Trigonal La8As3NS3 from first principles

This crystal was built from La8P3NS3 (R-3m) by replacing P by As.

Method
r2SCAN: meta-GGA DFT (VASP), gave the structure
PBEsol: plane-wave DFT (Quantum ESPRESSO), relaxed for itself
PET-OMat-S: machine-learned potential, relaxed for itself
GAM: plane-wave DFT (VASP), relaxed for itself

Computing times, on virtual CPUs of a shared AMD EPYC server
Method | k-points | One run
r2SCAN (VASP) | 4×4×4 | not given
PBEsol (Quantum ESPRESSO) | 4×4×4 | 2.9 min on 8 CPUs
GAM (VASP) | 4×4×4 | not given
PET-OMat-S | n/a | under 1 s on 1 CPU
One run is the wall time to compute the 15-atom cell from scratch, at fixed geometry with those k-points, plus any analysis of its bands, orbitals and charges, which differs between methods.

The formation energy's elemental references include the S8 molecule. GAM is a nonseparable gradient functional of the Minnesota family, made for molecules, including those with transition metals. The density of states is a broadened average over interpolated bands, and can be 20% or more from the value at the Fermi level itself.

Properties
Formation energy (eV/atom): r2SCAN gives −1.883, PBEsol gives −1.657, PET-OMat-S gives −1.647
Volume per atom (Å³): r2SCAN gives 28.30, PBEsol gives 27.29, PET-OMat-S gives 28.24, GAM gives 29.47
Bulk modulus (GPa): PET-OMat-S gives 63
Density of states within 0.4 eV of E_F (states/eV per atom): r2SCAN gives 0.61, PBEsol gives 0.62, GAM gives 1.14

It has no band gap in r2SCAN, and the states at the Fermi level are mainly La d.

Stability
At 0 K, PET-OMat-S finds no imaginary vibration at the zone centre.

Structure
The crystal is trigonal (R-3m). Its primitive cell in fractional coordinates:
a, b, c = 8.424, 8.424, 8.424 Å; α, β, γ = 60.19°, 60.19°, 60.19°
N 0 0 0
As 0 0 0.5
As 0.5 0 0
As 0 0.5 0
S 0.5 0.5 0
S 0 0.5 0.5
S 0.5 0 0.5
La 0.2515 0.2515 0.2515
La 0.7485 0.7485 0.7485
La 0.2265 0.771 0.2265
La 0.7735 0.229 0.7735
La 0.2265 0.2265 0.771
La 0.7735 0.7735 0.229
La 0.771 0.2265 0.2265
La 0.229 0.7735 0.7735